Relaxed structures: SiC

In SiC, every Si atom was replaced by Ti or Zr. Each began in the structure of SiC, and the atoms and the lattice relaxed within its symmetry.

TiC (P63mc), unstable to distortion according to a learned potential, relaxed in PBEsol (Quantum ESPRESSO):
{"group": "P6_3mc", "cell": {"a": 3.139, "c": 41.184}, "sites": [["C", "2a", 0, 0, 0.186], ["C", "2a", 0, 0, 0.3133], ["C", "2a", 0, 0, 0.4438], ["C", "2b", "1/3", "2/3", 0.0704], ["C", "2b", "1/3", "2/3", 0.2564], ["C", "2b", "1/3", "2/3", 0.4997], ["C", "2b", "1/3", "2/3", 0.6301], ["C", "2b", "1/3", "2/3", 0.8841], ["Ti", "2a", 0, 0, 0.1041], ["Ti", "2a", 0, 0, 0.2325], ["Ti", "2a", 0, 0, 0.3598], ["Ti", "2b", "1/3", "2/3", 0.1631], ["Ti", "2b", "1/3", "2/3", 0.4178], ["Ti", "2b", "1/3", "2/3", 0.5461], ["Ti", "2b", "1/3", "2/3", 0.791], ["Ti", "2b", "1/3", "2/3", 0.9768]]}

ZrC (P63mc), relaxed in PBEsol (Quantum ESPRESSO):
{"group": "P6_3mc", "cell": {"a": 3.647, "c": 44.121}, "sites": [["C", "2a", 0, 0, 0.1753], ["C", "2a", 0, 0, 0.2988], ["C", "2a", 0, 0, 0.4221], ["C", "2b", "1/3", "2/3", 0.0472], ["C", "2b", "1/3", "2/3", 0.2354], ["C", "2b", "1/3", "2/3", 0.487], ["C", "2b", "1/3", "2/3", 0.6104], ["C", "2b", "1/3", "2/3", 0.8589], ["Zr", "2a", 0, 0, 0.1253], ["Zr", "2a", 0, 0, 0.2487], ["Zr", "2a", 0, 0, 0.3722], ["Zr", "2b", "1/3", "2/3", 0.1869], ["Zr", "2b", "1/3", "2/3", 0.4371], ["Zr", "2b", "1/3", "2/3", 0.5605], ["Zr", "2b", "1/3", "2/3", 0.8104], ["Zr", "2b", "1/3", "2/3", 0.9987]]}
